Relaxed structures: InN

The amount of F in InN was varied, by putting it in place of one N atom in cells of 32, 16 and 8 atoms. In each cell the atoms and the lattice relaxed.

InN (Fm-3m), relaxed in r2SCAN+SOC (VASP):
{"group": "Fm-3m", "cell": {"a": 4.662}, "sites": [["In", "4a", 0, 0, 0], ["N", "4b", 0, 0, 0.5]]}

InN (Fm-3m), relaxed in vdW-DF-cx (SIESTA):
{"group": "Fm-3m", "cell": {"a": 4.694}, "sites": [["In", "4a", 0, 0, 0], ["N", "4b", 0, 0, 0.5]]}

F substituting for N in InN (Fm-3m), 6.25% F, relaxed in r2SCAN (VASP):
{"group": "Im-3m", "cell": {"a": 9.425}, "sites": [["F", "2a", 0, 0, 0], ["In", "8c", 0.25, 0.25, 0.25], ["In", "12d", 0, 0.25, 0.5], ["In", "12e", 0, 0, 0.262], ["N", "6b", 0, 0, 0.5], ["N", "24h", 0, 0.2467, 0.2467]]}

F substituting for N in InN (Fm-3m), 6.25% F, relaxed in PBEsol (Quantum ESPRESSO):
{"group": "Im-3m", "cell": {"a": 9.377}, "sites": [["F", "2a", 0, 0, 0], ["In", "8c", 0.25, 0.25, 0.25], ["In", "12d", 0, 0.25, 0.5], ["In", "12e", 0, 0, 0.2619], ["N", "6b", 0, 0, 0.5], ["N", "24h", 0, 0.2467, 0.2467]]}

F substituting for N in InN (Fm-3m), 6.25% F, relaxed in HSE06 (VASP):
{"group": "Im-3m", "cell": {"a": 9.388}, "sites": [["F", "2a", 0, 0, 0], ["In", "8c", 0.25, 0.25, 0.25], ["In", "12d", 0, 0.25, 0.5], ["In", "12e", 0, 0, 0.2622], ["N", "6b", 0, 0, 0.5], ["N", "24h", 0, 0.2471, 0.2471]]}

F substituting for N in InN (Fm-3m), 6.25% F, relaxed in vdW-DF-cx (SIESTA):
{"group": "Im-3m", "cell": {"a": 9.487}, "sites": [["F", "2a", 0, 0, 0], ["In", "8c", 0.25, 0.25, 0.25], ["In", "12d", 0, 0.25, 0.5], ["In", "12e", 0, 0, 0.2616], ["N", "6b", 0, 0, 0.5], ["N", "24h", 0, 0.2467, 0.2467]]}

F substituting for N in InN (Fm-3m), 12.5% F, relaxed in r2SCAN (VASP):
{"group": "Fm-3m", "cell": {"a": 9.506}, "sites": [["F", "4b", 0, 0, 0.5], ["In", "8c", 0.25, 0.25, 0.25], ["In", "24e", 0, 0, 0.2414], ["N", "4a", 0, 0, 0], ["N", "24d", 0, 0.25, 0.25]]}

F substituting for N in InN (Fm-3m), 12.5% F, relaxed in PBEsol (Quantum ESPRESSO):
{"group": "Fm-3m", "cell": {"a": 9.457}, "sites": [["F", "4b", 0, 0, 0.5], ["In", "8c", 0.25, 0.25, 0.25], ["In", "24e", 0, 0, 0.2415], ["N", "4a", 0, 0, 0], ["N", "24d", 0, 0.25, 0.25]]}

F substituting for N in InN (Fm-3m), 12.5% F, relaxed in HSE06 (VASP):
{"group": "Fm-3m", "cell": {"a": 9.481}, "sites": [["F", "4b", 0, 0, 0.5], ["In", "8c", 0.25, 0.25, 0.25], ["In", "24e", 0, 0, 0.2409], ["N", "4a", 0, 0, 0], ["N", "24d", 0, 0.25, 0.25]]}

F substituting for N in InN (Fm-3m), 12.5% F, relaxed in vdW-DF-cx (SIESTA):
{"group": "Fm-3m", "cell": {"a": 9.567}, "sites": [["F", "4b", 0, 0, 0.5], ["In", "8c", 0.25, 0.25, 0.25], ["In", "24e", 0, 0, 0.2415], ["N", "4a", 0, 0, 0], ["N", "24d", 0, 0.25, 0.25]]}

F substituting for N in InN (Fm-3m), 25% F, relaxed in r2SCAN (VASP):
{"group": "Pm-3m", "cell": {"a": 4.835}, "sites": [["F", "1b", 0.5, 0.5, 0.5], ["In", "1a", 0, 0, 0], ["In", "3c", 0, 0.5, 0.5], ["N", "3d", 0, 0, 0.5]]}

F substituting for N in InN (Fm-3m), 25% F, relaxed in PBEsol (Quantum ESPRESSO):
{"group": "Pm-3m", "cell": {"a": 4.804}, "sites": [["F", "1b", 0.5, 0.5, 0.5], ["In", "1a", 0, 0, 0], ["In", "3c", 0, 0.5, 0.5], ["N", "3d", 0, 0, 0.5]]}

F substituting for N in InN (Fm-3m), 25% F, relaxed in LDA (ABINIT):
{"group": "Pm-3m", "cell": {"a": 4.762}, "sites": [["F", "1b", 0.5, 0.5, 0.5], ["In", "1a", 0, 0, 0], ["In", "3c", 0, 0.5, 0.5], ["N", "3d", 0, 0, 0.5]]}

F substituting for N in InN (Fm-3m), 25% F, relaxed in r2SCAN+SOC (VASP):
{"group": "Pm-3m", "cell": {"a": 4.836}, "sites": [["F", "1b", 0.5, 0.5, 0.5], ["In", "1a", 0, 0, 0], ["In", "3c", 0, 0.5, 0.5], ["N", "3d", 0, 0, 0.5]]}

F substituting for N in InN (Fm-3m), 25% F, relaxed in HSE06 (VASP):
{"group": "Pm-3m", "cell": {"a": 4.832}, "sites": [["F", "1b", 0.5, 0.5, 0.5], ["In", "1a", 0, 0, 0], ["In", "3c", 0, 0.5, 0.5], ["N", "3d", 0, 0, 0.5]]}

F substituting for N in InN (Fm-3m), 25% F, relaxed in vdW-DF-cx (SIESTA):
{"group": "Pm-3m", "cell": {"a": 4.866}, "sites": [["F", "1b", 0.5, 0.5, 0.5], ["In", "1a", 0, 0, 0], ["In", "3c", 0, 0.5, 0.5], ["N", "3d", 0, 0, 0.5]]}
